Relaxed structures: NbWS3Se

The amount of Cl in a sheet of NbWS3Se was varied, by putting it in place of one Se atom in cells of 36 and 24 atoms. In each cell the atoms and the in-plane lattice relaxed.

A sheet of NbWS3Se, relaxed in PBEsol (VASP):
6
Lattice="0 -5.6554 0 3.261 0 0 0 0 16.3258" pbc="T T F"
Se 1.631 -0.999 6.513
S 0 -3.772 6.724
W 1.631 -2.855 8.248
Nb 0 -0.036 8.249
S 0 -3.766 9.781
S 1.631 -1.003 9.77

Cl substituting for Se in a sheet of NbWS3Se, 16.7% Cl, relaxed in PBEsol (VASP):
36
Lattice="-9.7565 -5.6478 0 9.7565 -5.6478 0 0 0 16.3258" pbc="T T F"
Se 1.626 -6.663 6.505
Se -4.894 -6.637 6.505
Se -1.629 -6.646 6.513
Se 4.882 -6.646 6.513
Se -1.61 -0.989 6.505
Cl 1.626 -1.004 6.638
S 0 -9.421 6.712
S -6.504 -3.773 6.712
S -3.232 -3.76 6.718
S 0.012 -3.767 6.721
S 3.241 -3.766 6.721
S 6.484 -3.76 6.718
W -1.636 -8.51 8.238
W 1.626 -8.522 8.246
Nb -3.266 -5.674 8.241
Nb 0.012 -5.689 8.244
Nb 3.24 -5.689 8.244
Nb 6.518 -5.674 8.241
W -4.868 -2.863 8.238
W -1.601 -2.837 8.249
W 4.853 -2.837 8.249
Nb -6.501 -5.669 8.251
W 1.626 -2.863 8.26
Nb -0.004 -0.021 8.251
S -0.01 -9.417 9.784
S -1.631 -6.652 9.753
S 1.626 -6.665 9.77
S 4.883 -6.652 9.753
S -4.891 -6.634 9.774
S -6.495 -3.769 9.784
S -3.238 -3.757 9.776
S 0.012 -3.766 9.786
S 3.241 -3.766 9.786
S 6.49 -3.757 9.776
S -1.613 -0.986 9.774
S 1.626 -0.995 9.767

Cl substituting for Se in a sheet of NbWS3Se, 25% Cl, relaxed in PBEsol (VASP):
24
Lattice="-6.4942 -5.6439 0 6.4942 -5.6439 0 0 0 16.3258" pbc="T T F"
Se 1.624 -6.657 6.507
Se -1.636 -6.638 6.506
Se 4.884 -6.638 6.506
Cl -4.871 -6.638 6.634
S -0.007 -9.409 6.716
S -3.24 -3.765 6.716
S 0.014 -3.762 6.711
S 3.233 -3.762 6.711
W -1.647 -8.493 8.242
W 1.624 -8.515 8.246
Nb -3.241 -5.662 8.25
Nb -0.001 -5.678 8.235
Nb 3.248 -5.678 8.235
W -1.601 -2.849 8.242
Nb -0.006 -0.018 8.25
W 1.624 -2.854 8.253
S -0.014 -9.407 9.783
S 1.624 -6.65 9.759
S -4.871 -6.637 9.764
S -1.628 -6.638 9.766
S 4.875 -6.638 9.766
S -3.233 -3.763 9.783
S 0.016 -3.765 9.781
S 3.232 -3.765 9.781
